BaPd2PAs (P4mm)

The starting structure is that of BaPd2As2 (P4/mmm), with half of the As replaced by P in one ordered arrangement.

How was it computed?
GPAW relaxed the cell in PBEsol, with GPAW's PBE PAW data sets, plane waves to 500 eV, Gaussian smearing of 0.1 eV. That geometry also served for r2SCAN+rVV10 (VASP). A copy was also relaxed with the machine-learned potential PET-OMat-S.

Computing times, on virtual CPUs of a shared server
Method | k-points | One run
PBEsol (GPAW) | 8×8×6 | 2 min on 2 CPUs
r2SCAN+rVV10 (VASP) | 8×8×6 | not given
PET-OMat-S | n/a | under 1 s on 1 CPU
One run is the wall time to compute the 5-atom cell from scratch, at fixed geometry with those k-points, plus any analysis of its bands, orbitals and charges, which differs between methods.

The density of states is a broadened average over interpolated bands, and can be 20% or more from the value at the Fermi level itself. The formation energy's elemental references include orthorhombic P. The k-mesh alone can make changes of about 3% in the density of states, so its trend here is hardly resolved.

What does the calculation predict?
Property | PBEsol | PET-OMat-S | r2SCAN+rVV10
Formation energy (eV/atom) | −0.797 | −0.773 | n/a
Volume per atom (Å³) | 20.73 | 21.96 | n/a
Bulk modulus (GPa) | n/a | 59 | n/a
Density of states at E_F (states/eV per atom) | 0.40 | n/a | 0.32

It has no band gap in PBEsol. Local-orbital BLYP in the program SIESTA disagrees on the volume per atom, giving 23.66 Å³.

What is known of its stability?
At 0 K, PET-OMat-S finds no imaginary vibration in a supercell of 40 atoms.

Where are the atoms?
The crystal is tetragonal (P4mm). Its primitive cell in POSCAR format:
BaPd2PAs
1.0
0 4.276 0
0 0 4.276
5.6687 0 0
P As Pd Ba
1 1 2 1
Direct
0.5 0.5 0.2894
0.5 0.5 0.7411
0.5 0 0.4844
0 0.5 0.4844
0 0 0.0008